Relaxed structures: Y6Ga2Al

One point defect at a time was put into Y6Ga2Al: Y vacancy (12-fold site); Y vacancy (11-fold site); Al-on-Y antisite (11-fold site). The perfect cell has 27 atoms. Its lattice was held, and the atoms relaxed.

A neutral Y vacancy (12-fold site) in Y6Ga2Al (P-62m), 27-atom cell, relaxed in r2SCAN:
26
Lattice="7.9421 0 4.4358 -3.971 6.878 4.4358 -3.971 -6.878 4.4358" pbc="T T T"
Al 0.128 0 1.965
Y -1.028 -1.791 4.355
Y -1.028 1.791 4.355
Y 2.007 0 4.492
Y -2.389 -4.057 6.484
Y -2.389 4.057 6.484
Y 4.679 0 6.572
Y -3.259 0 6.783
Al -0.109 0 6.849
Y 1.463 -2.683 6.855
Y 1.463 2.683 6.855
Y 2.979 -5.219 8.436
Al -6.031 0 8.409
Y 2.979 5.219 8.436
Ga -0.078 -4.655 8.731
Ga -4.217 -2.24 8.678
Ga -4.217 2.24 8.678
Ga -0.078 4.655 8.731
Ga 3.948 -2.285 8.763
Ga 3.948 2.285 8.763
Y -1.231 -1.876 9.067
Y -1.231 1.876 9.067
Y 1.961 0 9.213
Y -3.753 0 10.792
Y 1.679 -3.04 10.899
Y 1.679 3.04 10.899

A neutral Y vacancy (12-fold site) in Y6Ga2Al (P-62m), 27-atom cell, relaxed in PBEsol:
26
Lattice="7.8228 0 4.3836 -3.9114 6.7748 4.3836 -3.9114 -6.7748 4.3836" pbc="T T T"
Al 0.128 0 1.918
Y -1.017 -1.736 4.289
Y -1.017 1.736 4.289
Y 1.972 0 4.419
Y -2.355 -3.974 6.418
Y -2.355 3.974 6.418
Y 4.603 0 6.467
Y 1.436 -2.642 6.739
Y -3.219 0 6.711
Y 1.436 2.642 6.739
Al -0.117 0 6.756
Y 2.919 -5.137 8.321
Al -5.946 0 8.319
Y 2.919 5.137 8.321
Ga -0.08 -4.566 8.648
Ga -4.134 -2.219 8.597
Ga -4.134 2.219 8.597
Ga -0.08 4.566 8.648
Ga 3.879 -2.247 8.651
Ga 3.879 2.247 8.651
Y -1.196 -1.818 8.996
Y -1.196 1.818 8.996
Y 1.939 0 9.112
Y -3.696 0 10.688
Y 1.668 -2.992 10.776
Y 1.668 2.992 10.776

A neutral Y vacancy (11-fold site) in Y6Ga2Al (P-62m), 27-atom cell, relaxed in r2SCAN:
26
Lattice="7.9421 0 4.4358 -3.971 6.878 4.4358 -3.971 -6.878 4.4358" pbc="T T T"
Al 0.051 0 2.157
Ga -0.025 -4.429 4.319
Y 2.248 0 4.337
Ga -0.025 4.429 4.319
Y -1.116 -1.759 4.36
Y -1.116 1.759 4.36
Ga 3.921 -2.417 4.621
Ga 3.921 2.417 4.621
Y -2.401 -3.919 6.633
Y -3.361 0 6.6
Y 4.734 0 6.635
Y -2.401 3.919 6.633
Y 1.509 -2.723 6.655
Al -0.157 0 6.666
Y 1.509 2.723 6.655
Y 2.119 0 8.712
Y 2.901 -5.099 8.773
Ga 3.927 -2.326 8.782
Ga 3.927 2.326 8.782
Y 2.901 5.099 8.773
Y -1.144 -1.711 9.058
Y -1.144 1.711 9.058
Y -5.497 0 9.227
Y 1.659 -2.817 11.069
Y 1.659 2.817 11.069
Al 0.521 0 11.212

A neutral Y vacancy (11-fold site) in Y6Ga2Al (P-62m), 27-atom cell, relaxed in PBEsol:
26
Lattice="7.8228 0 4.3836 -3.9114 6.7748 4.3836 -3.9114 -6.7748 4.3836" pbc="T T T"
Al 0.016 0 2.077
Ga -0.024 -4.316 4.257
Y -1.137 -1.69 4.301
Y 2.134 0 4.293
Y -1.137 1.69 4.301
Ga -0.024 4.316 4.257
Ga 3.841 -2.371 4.48
Ga 3.841 2.371 4.48
Y 4.651 0 6.487
Y -2.325 -3.848 6.553
Y 1.438 -2.658 6.57
Y -3.401 0 6.583
Al -0.229 0 6.63
Y 1.438 2.658 6.57
Y -2.325 3.848 6.553
Y 2.848 -5.042 8.59
Y 2.095 0 8.585
Y 2.848 5.042 8.59
Ga 3.854 -2.304 8.661
Ga 3.854 2.304 8.661
Y -1.132 -1.658 9.045
Y -1.132 1.658 9.045
Y -5.217 0 9.362
Y 1.67 -2.828 10.907
Y 1.67 2.828 10.907
Al 0.721 0 11.175

A neutral Al-on-Y antisite (11-fold site) in Y6Ga2Al (P-62m), 27-atom cell, relaxed in r2SCAN:
27
Lattice="7.9421 0 4.4358 -3.971 6.878 4.4358 -3.971 -6.878 4.4358" pbc="T T T"
Al 0.019 0 2.131
Al 4.691 0 3.028
Ga -0.078 -4.36 4.191
Ga -0.078 4.36 4.191
Y -1.188 -1.736 4.345
Y -1.188 1.736 4.345
Ga 3.913 -2.329 4.473
Y 1.957 0 4.492
Ga 3.913 2.329 4.473
Y 4.756 0 6.384
Y -3.471 0 6.598
Y -2.321 -3.969 6.668
Y 1.439 -2.747 6.701
Al -0.321 0 6.745
Y 1.439 2.747 6.701
Y -2.321 3.969 6.668
Y 2.142 0 8.571
Y 3.085 -5.14 8.663
Ga 3.918 -2.315 8.679
Ga 3.918 2.315 8.679
Y 3.085 5.14 8.663
Y -1.242 -1.665 9.214
Y -1.242 1.665 9.214
Y -5.295 0 9.425
Y 1.72 -2.885 10.925
Y 1.72 2.885 10.925
Al 0.856 0 11.21

A neutral Al-on-Y antisite (11-fold site) in Y6Ga2Al (P-62m), 27-atom cell, relaxed in PBEsol:
27
Lattice="7.8228 0 4.3836 -3.9114 6.7748 4.3836 -3.9114 -6.7748 4.3836" pbc="T T T"
Al -0.003 0 2.096
Al 4.591 0 2.895
Y -1.16 -1.703 4.31
Y -1.16 1.703 4.31
Ga 3.852 -2.301 4.428
Y 1.929 0 4.44
Ga 3.852 2.301 4.428
Y 4.685 0 6.336
Y -3.4 0 6.531
Y -2.256 -3.939 6.58
Y 1.405 -2.7 6.623
Y 1.405 2.7 6.623
Y -2.256 3.939 6.58
Al -0.291 0 6.678
Ga -3.966 -2.462 8.525
Y 2.118 0 8.495
Ga -3.966 2.462 8.525
Y 3.005 -5.058 8.553
Ga 3.867 -2.288 8.591
Ga 3.867 2.288 8.591
Y 3.005 5.058 8.553
Y -1.208 -1.647 9.122
Y -1.208 1.647 9.122
Y -5.267 0 9.254
Y 1.698 -2.857 10.807
Y 1.698 2.857 10.807
Al 0.809 0 11.079
